Relaxed structures: BaCuP

In BaCuP, every Ba atom was replaced by Ca or Sr. Each began in the structure of BaCuP, and the atoms and the lattice relaxed within its symmetry.

BaCuP (P63/mmc), relaxed in PBEsol+D3(BJ) (GPAW):
{"group": "P6_3/mmc", "cell": {"a": 4.082, "c": 9.02}, "sites": [["Ba", "2a", 0, 0, 0], ["Cu", "2c", "1/3", "2/3", 0.25], ["P", "2d", "1/3", "2/3", 0.75]]}

BaCuP (P63/mmc), relaxed in r2SCAN-L (VASP):
{"group": "P6_3/mmc", "cell": {"a": 4.204, "c": 9.126}, "sites": [["Ba", "2a", 0, 0, 0], ["Cu", "2c", "1/3", "2/3", 0.25], ["P", "2d", "1/3", "2/3", 0.75]]}

BaCuP (P63/mmc), relaxed in HSEsol (our DFT code):
{"group": "P6_3/mmc", "cell": {"a": 4.186, "c": 8.989}, "sites": [["Ba", "2a", 0, 0, 0], ["Cu", "2c", "1/3", "2/3", 0.25], ["P", "2d", "1/3", "2/3", 0.75]]}

BaCuP (P63/mmc), relaxed in optB88-vdW (SIESTA):
{"group": "P6_3/mmc", "cell": {"a": 4.245, "c": 9.149}, "sites": [["Ba", "2a", 0, 0, 0], ["Cu", "2c", "1/3", "2/3", 0.25], ["P", "2d", "1/3", "2/3", 0.75]]}

CaCuP (P63/mmc), relaxed in PBEsol+D3(BJ) (GPAW):
{"group": "P6_3/mmc", "cell": {"a": 3.954, "c": 7.577}, "sites": [["Ca", "2a", 0, 0, 0], ["Cu", "2c", "1/3", "2/3", 0.25], ["P", "2d", "1/3", "2/3", 0.75]]}

CaCuP (P63/mmc), relaxed in r2SCAN-L (VASP):
{"group": "P6_3/mmc", "cell": {"a": 4.019, "c": 7.842}, "sites": [["Ca", "2a", 0, 0, 0], ["Cu", "2c", "1/3", "2/3", 0.25], ["P", "2d", "1/3", "2/3", 0.75]]}

CaCuP (P63/mmc), relaxed in HSE06 (our DFT code):
{"group": "P6_3/mmc", "cell": {"a": 4.053, "c": 7.835}, "sites": [["Ca", "2a", 0, 0, 0], ["Cu", "2c", "1/3", "2/3", 0.25], ["P", "2d", "1/3", "2/3", 0.75]]}

CaCuP (P63/mmc), relaxed in optB88-vdW (SIESTA):
{"group": "P6_3/mmc", "cell": {"a": 4.06, "c": 7.834}, "sites": [["Ca", "2a", 0, 0, 0], ["Cu", "2c", "1/3", "2/3", 0.25], ["P", "2d", "1/3", "2/3", 0.75]]}

SrCuP (P63/mmc), relaxed in PBEsol+D3(BJ) (GPAW):
{"group": "P6_3/mmc", "cell": {"a": 4.027, "c": 8.251}, "sites": [["Cu", "2c", "1/3", "2/3", 0.25], ["P", "2d", "1/3", "2/3", 0.75], ["Sr", "2a", 0, 0, 0]]}

SrCuP (P63/mmc), relaxed in r2SCAN-L (VASP):
{"group": "P6_3/mmc", "cell": {"a": 4.116, "c": 8.461}, "sites": [["Cu", "2c", "1/3", "2/3", 0.25], ["P", "2d", "1/3", "2/3", 0.75], ["Sr", "2a", 0, 0, 0]]}

SrCuP (P63/mmc), relaxed in HSEsol (our DFT code):
{"group": "P6_3/mmc", "cell": {"a": 4.098, "c": 8.342}, "sites": [["Cu", "2c", "1/3", "2/3", 0.25], ["P", "2d", "1/3", "2/3", 0.75], ["Sr", "2a", 0, 0, 0]]}

SrCuP (P63/mmc), relaxed in HSE06 (our DFT code):
{"group": "P6_3/mmc", "cell": {"a": 4.145, "c": 8.429}, "sites": [["Cu", "2c", "1/3", "2/3", 0.25], ["P", "2d", "1/3", "2/3", 0.75], ["Sr", "2a", 0, 0, 0]]}

SrCuP (P63/mmc), held on the lattice of BaCuP, relaxed in r2SCAN (our DFT code):
{"group": "P6_3/mmc", "cell": {"a": 4.19, "c": 9.207}, "sites": [["Cu", "2c", "1/3", "2/3", 0.25], ["P", "2d", "1/3", "2/3", 0.75], ["Sr", "2a", 0, 0, 0]]}

SrCuP (P63/mmc), held on the lattice of BaCuP, relaxed in PBEsol (our DFT code):
{"group": "P6_3/mmc", "cell": {"a": 4.12, "c": 9.141}, "sites": [["Cu", "2c", "1/3", "2/3", 0.25], ["P", "2d", "1/3", "2/3", 0.75], ["Sr", "2a", 0, 0, 0]]}

SrCuP (P63/mmc), held on the lattice of BaCuP, relaxed in PBEsol+D3(BJ) (GPAW):
{"group": "P6_3/mmc", "cell": {"a": 4.082, "c": 9.02}, "sites": [["Cu", "2c", "1/3", "2/3", 0.25], ["P", "2d", "1/3", "2/3", 0.75], ["Sr", "2a", 0, 0, 0]]}

SrCuP (P63/mmc), held on the lattice of BaCuP, relaxed in r2SCAN-L (VASP):
{"group": "P6_3/mmc", "cell": {"a": 4.205, "c": 9.128}, "sites": [["Cu", "2c", "1/3", "2/3", 0.25], ["P", "2d", "1/3", "2/3", 0.75], ["Sr", "2a", 0, 0, 0]]}

SrCuP (P63/mmc), held on the lattice of BaCuP, relaxed in HSE06 (our DFT code):
{"group": "P6_3/mmc", "cell": {"a": 4.242, "c": 9.068}, "sites": [["Cu", "2c", "1/3", "2/3", 0.25], ["P", "2d", "1/3", "2/3", 0.75], ["Sr", "2a", 0, 0, 0]]}

SrCuP (P63/mmc), held on the lattice of BaCuP, relaxed in optB88-vdW (SIESTA):
{"group": "P6_3/mmc", "cell": {"a": 4.245, "c": 9.149}, "sites": [["Cu", "2c", "1/3", "2/3", 0.25], ["P", "2d", "1/3", "2/3", 0.75], ["Sr", "2a", 0, 0, 0]]}
